Relaxed structures: MoSe2

In a sheet of MoSe2, a fraction x of the Se atoms was replaced by Te. Every composition used one cell of 12 atoms with 8 of these sites, and the atoms and the in-plane lattice relaxed.

A sheet of Mo4TeSe7, relaxed in PBE (GPAW):
12
Lattice="6.6867 0 0 -3.3434 5.7909 0 0 0 16.4126" pbc="T T F"
Te 1.672 0.965 6.338
Se 5.015 0.963 6.564
Se 0.002 3.862 6.564
Se 3.341 3.862 6.564
Mo -0.018 1.941 8.227
Mo 3.362 1.941 8.227
Mo -1.672 4.804 8.227
Mo 1.672 4.826 8.225
Se 1.672 0.965 9.855
Se 5.015 0.96 9.894
Se 0.005 3.863 9.894
Se 3.339 3.863 9.894

A sheet of Mo4Te5Se3, relaxed in PBE (GPAW):
12
Lattice="6.903 0.0045 0 -3.4476 5.9805 0 0 0 16.5637" pbc="T T F"
Te 5.183 1 6.431
Te 0.006 3.985 6.431
Te 3.453 3.992 6.484
Se 1.722 1.001 6.705
Mo 0.002 1.994 8.302
Mo 3.452 1.965 8.302
Mo -1.696 5.001 8.302
Mo 1.703 5.002 8.305
Se 5.181 1.005 9.906
Se 0 3.984 9.906
Te 3.455 3.99 10.129
Te 1.723 1 10.18

A sheet of Mo4Te7Se, relaxed in PBE (GPAW):
12
Lattice="7.029 0 0 -3.5145 6.0873 0 0 0 16.6393" pbc="T T F"
Te 1.762 1.012 6.534
Te 5.267 1.012 6.534
Te 0 4.064 6.534
Te 3.514 4.058 6.474
Mo 0 2.029 8.34
Mo 3.514 2.065 8.34
Mo -1.789 5.055 8.34
Mo 1.789 5.055 8.34
Se 3.514 4.058 9.936
Te 1.76 1.013 10.155
Te 5.268 1.013 10.155
Te 0 4.062 10.155
